Crystal record: CrSiS3 (R-3)

CrSiS3 was derived from CrSiTe3 (R-3) by replacing Te by S.

Structure relaxed by r2SCAN+rVV10 in the program VASP. Also run on that structure: the hybrid PBE0 (VASP) and mBJ (VASP). Relaxed separately: rev-vdW-DF2 (VASP).

Computing times, on virtual CPUs of a shared Intel Xeon server
Method | k-points | One run
r2SCAN+rVV10 (VASP) | 4×4×4 | 5.3 min on 6 CPUs
rev-vdW-DF2 (VASP) | 4×4×4 | 2.6 min on 8 CPUs
mBJ (VASP) | 4×4×4 | 15 min on 1 CPU
PBE0 (VASP) | 3×3×3 | 7.6 min on 8 CPUs
One run is the wall time to compute the 10-atom cell from scratch, at fixed geometry with those k-points, plus any analysis of its bands, orbitals and charges, which differs between methods.

The PBE0 k-mesh misses a band edge, which was reached by a step of 0.26 eV along the r2SCAN+rVV10 bands. The formation energy's elemental references include the S8 molecule. Bulk CrSiS3 was computed with parallel spins. At its relaxed geometry under rev-vdW-DF2, one antiparallel start ends about 55 meV per magnetic atom lower, so the moment, gap and stability given are not the ground state's.

Trigonal, R-3 (No. 148, hexagonal axes), with a = 5.921 Å, c = 18.655 Å
Si 6c (0, 0, 0.0592)
Cr 6c (0, 0, 0.3338)
S 18f (0.0207, 0.3316, 0.2512)

Cr has 6 S at 2.45 Å.

Band gap (eV): r2SCAN+rVV10 gives 1.21, PBE0 gives 2.75, rev-vdW-DF2 gives 0.57, mBJ gives 1.47
Formation energy (eV/atom): r2SCAN+rVV10 gives −0.887, rev-vdW-DF2 gives −0.709
Spin moment per atom (μB): r2SCAN+rVV10 gives 0.60, PBE0 gives 0.60, rev-vdW-DF2 gives 0.60, mBJ gives 0.60
Volume per atom (Å³): r2SCAN+rVV10 gives 18.88, rev-vdW-DF2 gives 18.56
Harmonic-mean electron mass (m_e): r2SCAN+rVV10 gives 0.679
Harmonic-mean hole mass (m_e): r2SCAN+rVV10 gives 3.46

In r2SCAN+rVV10 the valence edge is mainly S p and Cr d; the conduction edge is mainly Cr d.